Relaxed structures: HfTiN

Films of HfTiN with (010) faces were cut to different thicknesses. Each has the bulk's composition, and bare surfaces. Indices refer to the conventional cell of the ordered crystal (Cmmm). The in-plane lattice was held at the bulk's, and all atoms relaxed.

HfTiN (Cmmm), relaxed in PBEsol (VASP):
{"group": "Cmmm", "cell": {"a": 6.956, "b": 7.474, "c": 3.119}, "sites": [["Hf", "4i", 0, 0.2918, 0], ["N", "2a", 0, 0, 0], ["N", "2c", 0, 0.5, 0.5], ["Ti", "4h", 0.199, 0, 0.5]]}

The (010) surface of HfTiN (Cmmm), 3.7 Å film, relaxed in PBEsol (VASP):
6
Lattice="3.1194 0 0 0 6.9561 0 0 0 16.1123" pbc="T T F"
Hf 0 0 6.637
N 1.56 0 8.056
Ti 1.56 2.138 8.056
N 0 3.478 8.056
Ti 1.56 4.818 8.056
Hf 0 0 9.475

The (010) surface of HfTiN (Cmmm), 7.5 Å film, relaxed in PBEsol (VASP):
12
Lattice="3.1194 0 0 0 6.9561 0 0 0 19.8492" pbc="T T F"
Hf 0 0 6.676
Ti 1.56 2.115 8.009
N 0 3.478 7.962
Ti 1.56 4.841 8.009
N 1.56 0 8.135
Hf 0 0 9.636
Hf 0 3.478 10.213
N 1.56 3.478 11.714
Ti 1.56 1.363 11.84
Ti 1.56 5.593 11.84
N 0 0 11.887
Hf 0 3.478 13.173

The (010) surface of HfTiN (Cmmm), 11.2 Å film, relaxed in PBEsol (VASP):
18
Lattice="3.1194 0 0 0 6.9561 0 0 0 23.5861" pbc="T T F"
Hf 0 0 6.639
Ti 1.56 2.121 8.042
N 0 3.478 7.98
Ti 1.56 4.836 8.042
N 1.56 0 8.096
Hf 0 0 9.609
Hf 0 3.478 10.235
N 0 0 11.793
Ti 1.56 1.385 11.793
N 1.56 3.478 11.793
Ti 1.56 5.571 11.793
Hf 0 3.478 13.351
Hf 0 0 13.977
N 1.56 0 15.49
Ti 1.56 2.121 15.544
Ti 1.56 4.836 15.544
N 0 3.478 15.606
Hf 0 0 16.947

The (010) surface of HfTiN (Cmmm), 14.9 Å film, relaxed in PBEsol (VASP):
24
Lattice="3.1194 0 0 0 6.9561 0 0 0 27.323" pbc="T T F"
Hf 0 0 6.645
Ti 1.56 2.121 8.039
N 0 3.478 7.974
Ti 1.56 4.835 8.039
N 1.56 0 8.102
Hf 0 0 9.616
Hf 0 3.478 10.228
N 0 0 11.8
Ti 1.56 1.381 11.809
N 1.56 3.478 11.778
Ti 1.56 5.575 11.809
Hf 0 3.478 13.335
Hf 0 0 13.988
N 1.56 0 15.545
Ti 1.56 2.097 15.514
N 0 3.478 15.523
Ti 1.56 4.859 15.514
Hf 0 0 17.095
Hf 0 3.478 17.707
N 1.56 3.478 19.221
N 0 0 19.349
Ti 1.56 1.357 19.284
Ti 1.56 5.599 19.284
Hf 0 3.478 20.678
